Orthorhombic Hf2ZrNi3Al3 from first principles

This crystal was derived from ZrNiAl (P-62m) by replacing 66.7% of the Zr by Hf in an ordered pattern.

We optimised the atoms and lattice with plane-wave PBEsol in VASP, keeping the symmetry. For comparison we relaxed it with the machine-learned potential PET-OMat-S.

Computing times, on virtual CPUs of a shared server
Method | k-points | One run
PBEsol (VASP) | 6×6×9 | 3.1 min on 4 CPUs
PET-OMat-S | n/a | under 1 s on 1 CPU
One run is the wall time to compute the 9-atom cell from scratch, at fixed geometry with those k-points, plus any analysis of its bands, orbitals and charges, which differs between methods.

The density of states is a broadened average over interpolated bands, and can be 20% or more from the value at the Fermi level itself. The properties listed below are for a state with no moment on Ni.

The crystal is orthorhombic (Amm2). Its primitive cell in fractional coordinates:
a, b, c = 6.799, 6.825, 3.428 Å; α, β, γ = 90°, 90°, 119.87°
Al 0.2506 0 0
Al 0.7496 0.7496 0
Al 0 0.2504 0
Ni 0.0026 0 0.5
Ni 0.3305 0.663 0
Ni 0.6675 0.337 0
Zr 0.5906 0 0.5
Hf 0.4085 0.4085 0.5
Hf 0 0.5915 0.5

At 0 K, PET-OMat-S finds it unstable, with imaginary vibration in a supercell of 18 atoms (down to 41i cm⁻¹).

Property | PBEsol | PET-OMat-S
Formation energy (eV/atom) | −0.662 | −0.647
Volume per atom (Å³) | 15.33 | 15.75
Bulk modulus (GPa) | n/a | 136
Density of states within 0.4 eV of E_F (states/eV per atom) | 0.51 | n/a

It has no band gap in PBEsol, and the states at the Fermi level are mainly Ni d and Hf d.